SrAg2Au2 (I4/mmm)

SrAg2Au2 was modelled from SrAg2Zn2 (I4/mmm) by replacing Zn by Au.

The geometry is from r2SCAN (our DFT code, 500 eV cutoff) under symmetry constraints. Values from PBEsol (our DFT code) follow a separate relaxation.

Computing times, on virtual CPUs of a shared AMD EPYC server
Method | k-points | One run
r2SCAN (our DFT code) | 8×8×8 | 39 s on 1 CPU
PBEsol (our DFT code) | 8×8×8 | 25 s on 1 CPU
MS-PBEl (VASP) | 8×8×8 | not given
r2SCAN+rVV10 (VASP) | 8×8×8 | not given
HSE06 (our DFT code) | 7×7×7 | 33 s on 6 CPUs
sX-LDA (VASP) | 8×8×8 | not given
One run is the wall time to compute the 5-atom cell from scratch, at fixed geometry with those k-points, plus any analysis of its bands, orbitals and charges, which differs between methods. sX-LDA (VASP) takes its exact exchange from every second k-point along each axis.

The cell's proportions changed by 36% as it relaxed. The plasma energy is the unscreened one, from the bands' slopes on the Fermi surface, which was sampled on a fine grid of its own, and not on the k-mesh. It is not the plasmon's energy, which is shifted by transitions between bands. Among metals that have been measured, Drude fits to optical data mostly come within 10% of such values for simple and noble metals. They are up to about 40% lower for transition metals and their compounds, and lower still for strongly correlated ones. The mean over directions is a root mean square, and can be far from the value in any one direction: here the values in the basal plane and along c differ by a factor of up to 1.5. Spin-orbit coupling can matter with Au: in tests on metals with 5d elements, it lowered the plasma energy by 5% typically and 17% at most. The resistivity is only the part that phonons cause in a perfect, ordered crystal, by the Boltzmann equation with harmonic phonons and no thermal expansion. In tests, half of 74 compounds measured 1.1 to 2 times r2SCAN's value, or 1.2 to 2.1 times PBEsol's, in part from their defects. A quarter measured more, carbides often several times as much, and a few about a third less than was computed. Spin-orbit coupling is left out, and can matter with Au: in tests with Ta, W, Re, Ir and Pt, leaving it out put the resistivity 4 to 36% low. The mean over directions is the inverse of the mean conductivity, and is near a polycrystal's value.

The crystal is tetragonal, I4/mmm (No. 139), with a = 4.181 Å, c = 12.963 Å. Its sites are Au 4e (0, 0, 0.3955); Sr 2a (0, 0, 0); Ag 4d (0, 1/2, 1/4).

Method | Formation energy (eV/atom) | Volume per atom (Å³) | Resistivity from phonons at 300 K (mean over directions), in μΩ cm | Drude plasma energy (mean over directions), in eV
r2SCAN | −0.419 | 22.66 | 13.3 | 5.33
PBEsol | −0.344 | 21.87 | 12.6 | 5.30

It has no band gap in r2SCAN. It has none in HSE06 or sX-LDA either.

At 0 K, r2SCAN finds no imaginary vibration in a supercell of 135 atoms.